Relaxed structures: Rh3Zn

In Rh3Zn, every Rh atom was replaced by Co, Ru or Pd. Each began in the structure of Rh3Zn, and the atoms and the lattice relaxed within its symmetry.

Rh3Zn (Imm2), relaxed in PBEsol (VASP):
{"group": "Imm2", "cell": {"a": 2.7, "b": 8.581, "c": 4.637}, "sites": [["Rh", "2a", 0, 0, 0.0024], ["Rh", "4d", 0, 0.252, 0.6823], ["Zn", "2b", 0, 0.5, 0.0087]]}

Rh3Zn (Imm2), relaxed in LDA (SIESTA):
{"group": "Imm2", "cell": {"a": 2.681, "b": 8.531, "c": 4.603}, "sites": [["Rh", "2a", 0, 0, 0.0036], ["Rh", "4d", 0, 0.2512, 0.6817], ["Zn", "2b", 0, 0.5, 0.0086]]}

Ru3Zn (Imm2), relaxed in LDA (SIESTA):
{"group": "Imm2", "cell": {"a": 2.692, "b": 8.587, "c": 4.57}, "sites": [["Ru", "2a", 0, 0, 0.0097], ["Ru", "4d", 0, 0.2612, 0.6722], ["Zn", "2b", 0, 0.5, 0.0215]]}

Pd3Zn (Imm2), relaxed in PBEsol (VASP):
{"group": "Imm2", "cell": {"a": 2.895, "b": 8.838, "c": 4.451}, "sites": [["Pd", "2a", 0, 0, 0.098], ["Pd", "4d", 0, 0.2357, 0.5892], ["Zn", "2b", 0, 0.5, 0.0993]]}

Co3Zn (Imm2), held on the lattice of Rh3Zn, spin-polarized, relaxed in PBEsol (VASP):
{"group": "Imm2", "cell": {"a": 2.7, "b": 8.581, "c": 4.637}, "sites": [["Co", "2a", 0, 0, 0.0316], ["Co", "4d", 0, 0.2645, 0.654], ["Zn", "2b", 0, 0.5, 0.0361]]}
